Computed properties of NiBi4 (P4/nbm)

This crystal was modelled from PtBi4 (P4/nbm; itself made from PtPb4 by substitution) by replacing Pt by Ni.

How was it computed?
Quantum ESPRESSO relaxed the cell in PBE, with GBRV 1.5 ultrasoft PBE pseudopotentials, cutoffs of 45 Ry for the orbitals and 360 Ry for the density, and Gaussian smearing of 0.1 eV. A copy was also relaxed with the machine-learned potential MACE-MPA-0 and PBEsol (VASP).

Computing times, on virtual CPUs of a shared server
Method | k-points | One run
PBE (Quantum ESPRESSO) | 5×5×5 | 2.2 min on 8 CPUs
PBEsol (VASP) | 5×5×5 | not given
r2SCAN (VASP) | 5×5×5 | not given
MACE-MPA-0 | n/a | under 1 s on 1 CPU
One run is the wall time to compute the 10-atom cell from scratch, at fixed geometry with those k-points, plus any analysis of its bands, orbitals and charges, which differs between methods.

The density of states is a broadened average over interpolated bands, and can be 20% or more from the value at the Fermi level itself. The properties listed below are for a state with no moment on Ni.

Where are the atoms?
The crystal is tetragonal (P4/nbm). Its primitive cell in POSCAR format:
NiBi4
1.0
4.6535 0 4.6535
4.6535 0 -4.6535
0 6.3836 0
Ni Bi
2 8
Direct
0.5 0.5 0
0 0 0
0.685 0.815 0.2462
0.815 0.315 0.2462
0.185 0.315 0.7538
0.815 0.685 0.7538
0.685 0.185 0.7538
0.315 0.815 0.7538
0.315 0.185 0.2462
0.185 0.685 0.2462

What is known of its stability?
At 0 K, MACE-MPA-0 finds no imaginary vibration in a supercell of 80 atoms. In PBE it is unstable against its elements.

What does the calculation predict?
Method | Formation energy (eV/atom) | Volume per atom (Å³) | Bulk modulus (GPa) | Density of states at E_F (states/eV per atom)
PBE | 0.043 | 27.65 | n/a | 0.51
MACE-MPA-0 | 0.022 | 27.72 | 45 | n/a
PBEsol | 0.009 | 26.39 | n/a | 0.47

It has no band gap in PBE, and the states at the Fermi level are mainly Bi p and Ni d.